Relaxed structures: IrF4

Hydrostatic pressure was applied to IrF4. The atoms and the lattice relaxed at each pressure.

IrF4 (Fdd2), at 2.5 GPa, spin-polarized, relaxed in r2SCAN (VASP):
{"group": "Fdd2", "cell": {"a": 9.155, "b": 9.708, "c": 5.44}, "sites": [["F", "16b", 0.1213, 0.3291, 0.5135], ["F", "16b", 0.1225, 0.3288, 0.0209], ["Ir", "8a", 0, 0, 0.001]]}

IrF4 (Fdd2), at 2.5 GPa, spin-polarized, relaxed in PBEsol (Quantum ESPRESSO):
{"group": "Fdd2", "cell": {"a": 9.241, "b": 9.568, "c": 5.516}, "sites": [["F", "16b", 0.123, 0.4149, 0.2393], ["F", "16b", 0.1234, 0.4171, 0.7262], ["Ir", "8a", 0, 0, 0.9991]]}

IrF4 (Fdd2), at 5 GPa, spin-polarized, relaxed in r2SCAN (VASP):
{"group": "Fdd2", "cell": {"a": 9.073, "b": 9.667, "c": 5.31}, "sites": [["F", "16b", 0.1196, 0.3276, 0.5178], ["F", "16b", 0.1201, 0.3282, 0.0166], ["Ir", "8a", 0, 0, 0.0012]]}

IrF4 (Fdd2), at 5 GPa, spin-polarized, relaxed in PBEsol (Quantum ESPRESSO):
{"group": "Fdd2", "cell": {"a": 9.156, "b": 9.531, "c": 5.346}, "sites": [["F", "16b", 0.1228, 0.1696, 0.4817], ["F", "16b", 0.1235, 0.1679, 0.9841], ["Ir", "8a", 0, 0, 0.9986]]}

IrF4 (Fdd2), at 7.5 GPa, spin-polarized, relaxed in r2SCAN (VASP):
{"group": "Fdd2", "cell": {"a": 9.003, "b": 9.619, "c": 5.222}, "sites": [["F", "16b", 0.1182, 0.1718, 0.4863], ["F", "16b", 0.1184, 0.1735, 0.9793], ["Ir", "8a", 0, 0, 0.9989]]}

IrF4 (Fdd2), at 7.5 GPa, spin-polarized, relaxed in PBEsol (Quantum ESPRESSO):
{"group": "Fdd2", "cell": {"a": 9.082, "b": 9.485, "c": 5.237}, "sites": [["F", "16b", 0.12, 0.1707, 0.4852], ["F", "16b", 0.1213, 0.17, 0.9807], ["Ir", "8a", 0, 0, 0.9984]]}
